Orthorhombic CrSO3F from first principles

The starting structure is that of TlSO3F (Pnma), with Tl replaced by Cr.

VASP relaxed the atoms and the lattice in PBE+U, with PBE PAW potentials (O, F, S, Cr_pv), a 520 eV cutoff, Gaussian smearing of 0.05 eV, U = 3.7 eV on Cr d and 3×4×2 k-points along the computed cell's own vectors. r2SCAN was run once at that geometry, with no U, from the same starting spins. Its potential for Cr has the 3p shell in the core. The spins are collinear and spin–orbit coupling is left out, so no moment has an orbital part. An atom's moment is the part within a sphere round it, so the atoms' moments needn't add up to the cell's. In a test, such moments on V to Ni lay typically 0.2 to 0.4 μB from measured ordered moments. In a test, a search of spin orders like the one below ended with antiparallel spins for three in four known antiferromagnets, and with parallel ones for seven in eight ferromagnets.

Computing times, on virtual CPUs of a shared server
Method | k-points | Work | Runs | Total CPU time
PBE+U (VASP) | 3×4×2 | 1 cell of 24 atoms, relaxed | 45 | 19 h
r2SCAN (VASP) | 3×4×2 | 1 cell of 24 atoms, fixed geometry | 1 | 53 min
A total includes any relaxation, mostly from another method's geometry, and further runs for band edges, spin states, other properties or references, whose cells and meshes can differ.

A machine-learned potential finds that the relaxed structure, once disturbed, distorts and gains about 6 meV per atom or more. The atoms moved far, or the cell changed much in shape, as it relaxed. So its bonds may not be those of the starting structure. The PBE+U formation energy is against the pure elements, each relaxed by the same method but with no U on Cr. It includes the fitted corrections of Wang et al. (2021) that the Materials Project uses: −0.687 eV for each O, −0.462 eV for each F and −1.999 eV for each Cr. In a test on known compounds, such values lay typically 0.05 eV per atom from measured enthalpies, and over 0.18 in one case of ten. It doesn't show whether the crystal is stable against other compounds.

Net spin moment of the 24-atom cell: PBE+U gives 0.00 μB, r2SCAN gives 0.00 μB
Formation energy: PBE+U gives −1.642 eV/atom
Volume: PBE+U gives 15.38 Å³ per atom

In PBE+U the state given has antiparallel spins that cancel, and a gap at the computed k-points. Its spins started with sizes of 4 μB on Cr. The crystal was first relaxed from a start with parallel spins, and two other patterns of signs were then tried at that geometry. The lower lay 36 meV per atom of Cr below the first state, so it was relaxed in its turn and is the one given. The first had parallel spins, with a net moment of 20.00 μB for this cell. An order that wasn't tried may lie lower. The relaxation kept the symmetry of the atoms and their starting spins. Any distortions of under 0.02 Å were then averaged out.

The crystal is orthorhombic (Pnma). Its 24-atom cell in fractional coordinates:
a, b, c = 5.876, 5.52, 11.384 Å; α, β, γ = 90°, 90°, 90°
O 0.1565 0.75 0.0082
O 0.6565 0.75 0.4918
O 0.8435 0.25 0.9918
O 0.3435 0.25 0.5082
O 0.2339 0.9729 0.8259
O 0.7339 0.5271 0.6741
O 0.7661 0.4729 0.1741
O 0.2661 0.0271 0.3259
O 0.7661 0.0271 0.1741
O 0.2661 0.4729 0.3259
O 0.2339 0.5271 0.8259
O 0.7339 0.9729 0.6741
F 0.5342 0.75 0.9227
F 0.0342 0.75 0.5773
F 0.4658 0.25 0.0773
F 0.9658 0.25 0.4227
S 0.2646 0.75 0.8941
S 0.7646 0.75 0.6059
S 0.7354 0.25 0.1059
S 0.2354 0.25 0.3941
Cr 0.9069 0.25 0.7988
Cr 0.4069 0.25 0.7012
Cr 0.0931 0.75 0.2012
Cr 0.5931 0.75 0.2988

Spin moments in μB, in the same order of atoms:
PBE+U: 0.00 0.00 0.00 0.00 0.00 0.00 0.00 0.00 0.00 0.00 0.00 0.00 0.00 0.00 0.00 0.00 −0.01 0.01 0.01 −0.01 4.39 −4.39 −4.39 4.39
r2SCAN: 0.00 0.00 0.00 0.00 0.00 0.00 0.00 0.00 0.00 0.00 0.00 0.00 0.00 0.00 0.00 0.00 −0.02 0.02 0.02 −0.02 4.37 −4.37 −4.37 4.37